Crystal record: Ba2Nb2O7 (C2/m)

This crystal was derived from Ca2Nb2O7 (C2/m) by replacing Ca by Ba.

Method
Our DFT code relaxed the cell in r2SCAN, with our DFT code's soft PAW datasets, plane waves to 500 eV, Gaussian smearing of 0.02 eV. That geometry also served for the hybrid HSE06 (our DFT code).

Computing times, on virtual CPUs of a shared AMD EPYC server
Method | k-points | One run
r2SCAN (our DFT code) | 5×5×5 | 75 s on 1 CPU
rSCAN (VASP) | 5×5×5 | not given
HSE06 (our DFT code) | 3×3×3 | 59 s on 1 CPU
CAM-B3LYP (our DFT code) | 3×3×3 | 90 s on 1 CPU
HSE06+BSE (VASP) | 4×4×4 | not given
One run is the wall time to compute the 11-atom cell from scratch, at fixed geometry with those k-points, plus any analysis of its bands, orbitals and charges, which differs between methods. The time of a method with +BSE in its name includes its semilocal bands and screening, but not the run whose gap it borrows.

For the thermal conductivity, force constants were fitted to randomly displaced supercells, with k-meshes of their own, for the phonons' Boltzmann equation with three-phonon, four-phonon and isotope scattering. The crystal is perfect, ordered and at its 0 K volume, and conduction and scattering by electrons are left out. With r2SCAN or PBEsol, half of about 90 measured crystals came within a fifth and nine in ten within a factor of 2, not counting the softest and most anharmonic, for which no value is given. Heat that tunnels between modes is added, by Wigner's formula. Where vibrations are sensitive to thermal motion, as here, PBEsol has typically come out a sixth too low.

Structure
The crystal is monoclinic (C2/m). Its primitive cell in extended XYZ format, in Å:
11
Lattice="3.9998 -5.249 0.0563 3.9998 5.249 0.0563 -1.1563 0 5.3308" pbc="T T T"
O -0.578 0 2.665
O 2.26 0 3.805
O 4.583 0 1.638
O 1.662 1.503 1.261
O 5.182 -1.503 4.182
O 5.182 1.503 4.182
O 1.662 -1.503 1.261
Ba 4 -2.075 0.056
Ba 4 2.075 0.056
Nb 1.31 0 2.243
Nb 5.533 0 3.2

Properties
Property | Method and value
Band gap (eV) | r2SCAN gives 4.81, HSE06 gives 5.81
Formation energy (eV/atom) | r2SCAN gives −3.082
Volume per atom (Å³) | r2SCAN gives 20.41
Mean lattice thermal conductivity at 300 K (W/(m K)) | r2SCAN gives 1.89

In r2SCAN the gap is nearly direct; the valence edge is mainly O p. CAM-B3LYP typically makes a semiconductor's gap 2.5 eV too wide. The hybrid CAM-B3LYP in our DFT code disagrees on the band gap, giving 8.74 eV. rMGGAC in the program VASP has no result, as it failed a test of convergence. Excitons were added by the Bethe-Salpeter equation (HSE06+BSE, in VASP), on PBEsol bands moved rigidly to the gap of HSE06. In tests, such excitons' binding energies lay up to 35% above those of published calculations. The ions are held still. In a polar crystal their screening weakens the real binding, at times severalfold if it is well under 1 eV. The equation's k-mesh and limited bands can put its refractive index 5% off, or 10% near the absorption edge. HSE06's gap is often 1 to 3 eV too narrow in a wide-gap crystal, and about 1 eV in a thin film, which puts the excitons too low by as much, and an index up to 15% too high. In HSE06+BSE, the lowest direct exciton's binding energy is 1.67 eV, the lowest bright exciton's energy is 4.38 eV and the mean refractive index at 589 nm is 1.89. The binding energy counts from the smallest direct gap, and that exciton is dark or weak.

Stability
At 0 K, r2SCAN finds no imaginary vibration at the zone centre, though the machine-learned potential PET-OMAD-S finds a vibration that is very soft or unstable.